Computed properties of Li2LaGaO4 (I-42m)

Li2LaGaO4 was derived from Li2LaAlO4 (I-42m) by replacing Al by Ga.

How was it computed?
r2SCAN: meta-GGA DFT (our DFT code), gave the structure
HSE06: hybrid DFT (VASP), relaxed for itself
PBEsol: plane-wave DFT (our DFT code), relaxed for itself

Computing times, on virtual CPUs of a shared AMD EPYC server
Method | k-points | One run
r2SCAN (our DFT code) | 6×6×6 | 26 s on 1 CPU
PBEsol (our DFT code) | 6×6×6 | 16 s on 1 CPU
r2SCAN+D3(BJ)-ATM (our DFT code) | 6×6×6 | 19 s on 1 CPU
HSEsol (our DFT code) | 3×3×3 | 33 s on 1 CPU
HSE06 (VASP) | 3×3×3 | not given
RPA@r2SCAN (VASP) | n/a | not given
One run is the wall time to compute the 8-atom cell from scratch, at fixed geometry with those k-points, plus any analysis of its bands, orbitals and charges, which differs between methods. Semilocal runs correct the energies, forces and stresses of HSEsol (our DFT code) and HSE06 (VASP) for a coarse k-mesh, and a single run's time leaves them out. The RPA's time for a cell covers about twenty starts of its program, on the primitive cell and several k-meshes, which count as one run.

The HSE06 k-mesh is coarse, which can put its gap about 0.05 eV off.

What does the calculation predict?
Band gap (eV): r2SCAN gives 4.93, HSE06 gives 6.02, PBEsol gives 4.24
Formation energy (eV/atom): r2SCAN gives −2.631, HSE06 gives −2.548, PBEsol gives −2.468
Volume per atom (Å³): r2SCAN gives 11.56, HSE06 gives 11.53, PBEsol gives 11.39
Mean static permittivity: r2SCAN gives 14.1, PBEsol gives 15.1
Bulk modulus (GPa): PBEsol gives 116
Harmonic-mean electron mass (m_e): r2SCAN gives 0.559, HSE06 gives 0.481, PBEsol gives 0.516

In r2SCAN the gap is indirect; the valence edge is mainly O p. GAM in the program VASP disagrees on the bulk modulus, giving 85 GPa.

What is known of its stability?
At 0 K, r2SCAN finds no imaginary vibration at the zone centre. The RPA's numerical error is about 5 meV per atom in a crystal with a clear gap and 15 in one without, or at times three times that, so it doesn't resolve smaller differences. In RPA@r2SCAN (VASP), at the r2SCAN geometry, this crystal's formation energy from the elements is −2.643 eV/atom.

Where are the atoms?
The crystal is tetragonal (I-42m). Its primitive cell in POSCAR format:
Li2LaGaO4
1.0
-4.9994 0.0004 0
0.5364 -4.9705 0
2.2315 2.4851 3.7201
Li O Ga La
2 4 1 1
Direct
0.75 0.25 0.5
0.25 0.75 0.5
0.5496 0.5496 0.4122
0.4504 0.8626 0
0.1374 0.1374 0.5878
0.8626 0.4504 0
0.5 0.5 0
0 0 0

Li has 4 O at 1.99 Å; La has 4 O at 2.42 Å; Ga has 4 O at 1.86 Å.